Relaxed structures: PtPd2Ni5Si8

Biaxial strain was applied to PtPd2Ni5Si8 in the (100) plane. Positive strain is tensile. Indices refer to the conventional cell of the ordered crystal (Pm). The atoms and the rest of the lattice relaxed, so that the only stress is the imposed one.

PtPd2Ni5Si8 (Pm), -1.5% biaxial strain in the (100) plane, relaxed in PBEsol (VASP):
{"group": "Pm", "cell": {"a": 5.383, "b": 3.339, "c": 11.325, "beta": 90.28}, "sites": [["Ni", "1a", 0.0016, 0, 0.9058], ["Ni", "1a", 0.0154, 0, 0.4051], ["Ni", "1a", 0.5143, 0, 0.3433], ["Ni", "1b", 0.4911, 0.5, 0.1622], ["Ni", "1b", 0.9963, 0.5, 0.5868], ["Pd", "1b", 0.4963, 0.5, 0.6485], ["Pd", "1b", 0.9863, 0.5, 0.0976], ["Pt", "1a", 0.503, 0, 0.8461], ["Si", "1a", 0.1593, 0, 0.7054], ["Si", "1a", 0.1908, 0, 0.2192], ["Si", "1a", 0.6665, 0, 0.0475], ["Si", "1a", 0.6952, 0, 0.5294], ["Si", "1b", 0.3147, 0.5, 0.9661], ["Si", "1b", 0.3155, 0.5, 0.4492], ["Si", "1b", 0.8136, 0.5, 0.3005], ["Si", "1b", 0.8402, 0.5, 0.7874]]}

PtPd2Ni5Si8 (Pm), -3% biaxial strain in the (100) plane, relaxed in PBEsol (VASP):
{"group": "Pm", "cell": {"a": 5.47, "b": 3.288, "c": 11.152, "beta": 90.25}, "sites": [["Ni", "1a", 0.0019, 0, 0.9059], ["Ni", "1a", 0.0163, 0, 0.4059], ["Ni", "1a", 0.5145, 0, 0.3422], ["Ni", "1b", 0.4911, 0.5, 0.1633], ["Ni", "1b", 0.9959, 0.5, 0.586], ["Pd", "1b", 0.4957, 0.5, 0.648], ["Pd", "1b", 0.9847, 0.5, 0.0971], ["Pt", "1a", 0.5033, 0, 0.8461], ["Si", "1a", 0.1593, 0, 0.7061], ["Si", "1a", 0.1915, 0, 0.2195], ["Si", "1a", 0.666, 0, 0.0479], ["Si", "1a", 0.6959, 0, 0.5284], ["Si", "1b", 0.315, 0.5, 0.9679], ["Si", "1b", 0.3155, 0.5, 0.4488], ["Si", "1b", 0.8137, 0.5, 0.3007], ["Si", "1b", 0.8397, 0.5, 0.7864]]}

PtPd2Ni5Si8 (Pm), -4.5% biaxial strain in the (100) plane, relaxed in PBEsol (VASP):
{"group": "Pm", "cell": {"a": 5.593, "b": 3.237, "c": 10.98, "beta": 90.18}, "sites": [["Ni", "1a", 0.001, 0, 0.9056], ["Ni", "1a", 0.0195, 0, 0.407], ["Ni", "1a", 0.5152, 0, 0.3409], ["Ni", "1b", 0.4929, 0.5, 0.1643], ["Ni", "1b", 0.9972, 0.5, 0.5855], ["Pd", "1b", 0.494, 0.5, 0.6469], ["Pd", "1b", 0.981, 0.5, 0.0969], ["Pt", "1a", 0.5023, 0, 0.8464], ["Si", "1a", 0.1596, 0, 0.7068], ["Si", "1a", 0.1938, 0, 0.2197], ["Si", "1a", 0.6654, 0, 0.0481], ["Si", "1a", 0.6985, 0, 0.5268], ["Si", "1b", 0.3135, 0.5, 0.9706], ["Si", "1b", 0.3156, 0.5, 0.4475], ["Si", "1b", 0.8134, 0.5, 0.3021], ["Si", "1b", 0.8372, 0.5, 0.785]]}

PtPd2Ni5Si8 (Pm), -4.5% biaxial strain in the (100) plane, other dimensions held, relaxed in PBEsol (VASP):
{"group": "Pm", "cell": {"a": 5.308, "b": 3.237, "c": 10.98, "beta": 90.25}, "sites": [["Ni", "1a", 0.0045, 0, 0.9071], ["Ni", "1a", 0.0198, 0, 0.407], ["Ni", "1a", 0.5176, 0, 0.3409], ["Ni", "1b", 0.4877, 0.5, 0.1646], ["Ni", "1b", 0.9941, 0.5, 0.5846], ["Pd", "1b", 0.4934, 0.5, 0.6482], ["Pd", "1b", 0.9812, 0.5, 0.0969], ["Pt", "1a", 0.5064, 0, 0.8452], ["Si", "1a", 0.1571, 0, 0.7048], ["Si", "1a", 0.1883, 0, 0.2196], ["Si", "1a", 0.6616, 0, 0.049], ["Si", "1a", 0.6939, 0, 0.5281], ["Si", "1b", 0.315, 0.5, 0.9679], ["Si", "1b", 0.3191, 0.5, 0.4474], ["Si", "1b", 0.8169, 0.5, 0.3019], ["Si", "1b", 0.8435, 0.5, 0.7867]]}
